Trigonal Pt2PdFe3 from first principles

Pt2PdFe3 was derived from Pt2PdNi3 (P3m1; itself made from Pt by substitution) by replacing Ni by Fe.

Method
Our DFT code relaxed the cell in r2SCAN, with our DFT code's soft PAW datasets, plane waves to 500 eV, Gaussian smearing of 0.1 eV. A copy was also relaxed with the hybrid HSE06 (our DFT code) and PBEsol (our DFT code).

Computing times, on virtual CPUs of a shared AMD EPYC server
Method | k-points | One run
r2SCAN (our DFT code) | 16×16×3 | 3.4 min on 1 CPU
PBEsol (our DFT code) | 16×16×3 | 2 min on 1 CPU
rMS-RPBEl (VASP) | 16×16×3 | not given
r2SCAN+rVV10 (our DFT code) | 16×16×3 | 2.9 min on 2 CPUs
HSE06 (our DFT code) | 13×13×3 | 1.7 min on 12 CPUs
HSE12 (our DFT code) | 13×13×3 | 1.9 min on 12 CPUs
PBEsol+DMFT (w2dynamics) | 22×22×4 | not given
One run is the wall time to compute the 6-atom cell from scratch, at fixed geometry with those k-points, plus any analysis of its bands, orbitals and charges, which differs between methods. DMFT's k-points and times are for primitive cells, which can have fewer atoms, and one run covers its bands and all the iterations of its loop.

A machine-learned potential finds that this structure, once disturbed, distorts and gains at least 11 meV per atom. HSE06 tends to make a metal's bands too wide and its moments too large, so a GGA is often nearer to measurement. The density of states is a broadened average over interpolated bands, and can be 20% or more from the value at the Fermi level itself. Bulk Pt2PdFe3 was computed with parallel spins. At its relaxed geometry under PBEsol, the lower of two antiparallel starts ends within 15 meV per magnetic atom, so the true order is left open.

Structure
The crystal is trigonal (P3m1). Its primitive cell in POSCAR format:
Pt2PdFe3
1.0
2.7407 0 0
-1.3704 2.3736 0
0 0 12.8554
Fe Pd Pt
3 1 2
Direct
0.3333 0.6667 0.1609
0.3333 0.6667 0.6779
0.6667 0.3333 0.828
0 0 0.9928
0.6667 0.3333 0.3243
0 0 0.5161

Stability
At 0 K, PBEsol finds it unstable, with imaginary vibration at the zone centre (down to 88i cm⁻¹).

Properties
Property | r2SCAN | HSE06 | PBEsol
Formation energy (eV/atom) | −0.119 | −0.262 | −0.005
Spin moment per atom (μB) | 1.70 | 1.81 | 1.57
Volume per atom (Å³) | 13.94 | 14.15 | 13.48
Bulk modulus (GPa) | 202 | n/a | n/a
Density of states at E_F (states/eV per atom) | 0.76 | 0.47 | 0.99

It has no band gap in r2SCAN, and the states at the Fermi level are mainly Fe d and Pt d. It has none in HSE06 or HSE12 either. The machine-learned potential SevenNet-l3i5 disagrees on the bulk modulus, giving 127 GPa. Dynamical mean-field theory (PBEsol+DMFT in w2dynamics; U = 6.6 eV and J = 0.82 eV on Fe d; U = 5.1 eV and J = 0.7 eV on Pd d) describes the paramagnet at 600 K. Such results depend on U and J. The paramagnet is a bad metal, in which d electrons of Fe scatter too strongly to form quasiparticles, so it has no mass enhancement. It has unscreened d moments of up to 2.8 μB.